Computed properties of CdNiS2 (Fd-3m)

CdNiS2 was derived from MnNiS2 (R-3m; itself made from MnS by substitution) by rearranging the Mn and Ni atoms into a pattern of space group Fd-3m, then replacing Mn by Cd.

Method
The geometry is from LDA (420 eV cutoff) under symmetry constraints. Values from the machine-learned potential PET-OMat-S and r2SCAN follow a separate relaxation.

Computing times, on virtual CPUs of a shared Intel Xeon (Granite Rapids) server
Method | k-points | One run
LDA | 7×7×7 | 1.7 min on 1 CPU
r2SCAN | 7×7×7 | 72 s on 1 CPU
HSE06 | 4×4×4 | 1.7 min on 6 CPUs
PET-OMat-S | n/a | under 1 s on 1 CPU
One run is the wall time to compute the 16-atom cell from scratch, at fixed geometry with those k-points, plus any analysis of its bands, orbitals and charges, which differs between methods.

The density of states is a broadened average over interpolated bands, and can be 20% or more from the value at the Fermi level itself. The properties listed below are for a state with no moment on Ni. The formation energy's elemental references include the S8 molecule.

Structure
The crystal is cubic (Fd-3m). Its primitive cell in extended XYZ format, in Å:
16
Lattice="3.5141 6.093 -0.0045 3.5196 -6.0898 -0.0045 -3.5252 2.0289 -5.7385" pbc="T T T"
S -1.766 3.045 -4.633
S 0.218 0.13 -4.453
S 3.287 0.131 -4.457
S 1.751 2.788 -4.455
S 0.222 1.901 -1.398
S 1.757 -0.756 -1.4
S 5.274 -1.013 -1.222
S 3.29 1.903 -1.402
Cd -1.763 1.014 -2.923
Cd -0.003 -2.03 -2.925
Cd -0.006 4.061 -2.925
Cd 1.76 -3.045 -0.056
Ni 1.754 1.016 -2.928
Ni 0 0 -0.054
Ni 1.757 3.047 -0.056
Ni 3.517 0.002 -0.058

Properties
Property | LDA | PET-OMat-S | r2SCAN
Formation energy (eV/atom) | −0.416 | −0.266 | −0.399
Volume per atom (Å³) | 15.38 | 16.89 | 16.46
Bulk modulus (GPa) | n/a | 79 | 103
Density of states within 0.4 eV of E_F (states/eV per atom) | 0.61 | n/a | 0.70
Shear modulus (GPa) | n/a | 31 | 31

It has no band gap in LDA, and the states at the Fermi level are mainly Ni d and S p.

Stability
At 0 K, PET-OMat-S finds no imaginary vibration at the zone centre.